Computed properties of In5Te2SeS2 (R-3m)

The starting structure is that of InTe (Fm-3m), with 1/5 of the Te replaced by Se and 2/5 of the Te replaced by S in one ordered arrangement.

We optimised the atoms and lattice with plane-wave r2SCAN in our DFT code, keeping the symmetry. For comparison we relaxed it with PBEsol (our DFT code) and the machine-learned potential PET-OMAD-S.

Computing times, on virtual CPUs of a shared AMD EPYC server
Method | k-points | One run
r2SCAN (our DFT code) | 9×9×9 | 2.1 min on 2 CPUs
r2SCAN (VASP) | 9×9×9 | not given
PBEsol (our DFT code) | 9×9×9 | 1.9 min on 1 CPU
r2SCAN+SOC (our DFT code) | 9×9×9 | 90 s on 6 CPUs
HSE06 (our DFT code) | 9×9×9 | 1.7 min on 16 CPUs
HSE03 (our DFT code) | 9×9×9 | 76 s on 16 CPUs
PET-OMAD-S | n/a | under 1 s on 1 CPU
One run is the wall time to compute the 10-atom cell from scratch, at fixed geometry with those k-points, plus any analysis of its bands, orbitals and charges, which differs between methods.

The formation energy's elemental references include the S8 molecule. The density of states is a broadened average over interpolated bands, and can be 20% or more from the value at the Fermi level itself.

data_In5Te2SeS2
_symmetry_space_group_name_H-M 'R-3m'
_symmetry_Int_Tables_number 166
_cell_length_a 4.164
_cell_length_b 4.164
_cell_length_c 52.657
_cell_angle_alpha 90
_cell_angle_beta 90
_cell_angle_gamma 120
loop_
_atom_site_label
_atom_site_fract_x
_atom_site_fract_y
_atom_site_fract_z
S1 0 0 0.2033
Se1 0 0 0
In1 0 0 0.3013
In2 0 0 0.1042
In3 0 0 0.5
Te1 0 0 0.4017

Property | Method and value
Formation energy (eV/atom) | r2SCAN gives −0.464, PBEsol gives −0.366, PET-OMAD-S gives −0.373
Volume per atom (Å³) | r2SCAN gives 26.36, PBEsol gives 25.22, PET-OMAD-S gives 25.20
Bulk modulus (GPa) | PBEsol gives 52, PET-OMAD-S gives 52
Density of states at E_F (states/eV per atom) | r2SCAN gives 0.35, PBEsol gives 0.42

It has no band gap in r2SCAN. It has none in HSE06 or HSE03 either. With 11×11×11 k-points in place of 9×9×9, r2SCAN gives a density of states at E_F of 0.41 states/eV per atom.

At 0 K, PBEsol finds no imaginary vibration at the zone centre, though PET-OMAD-S finds it unstable, with imaginary vibration in a supercell of 40 atoms (down to 33i cm⁻¹).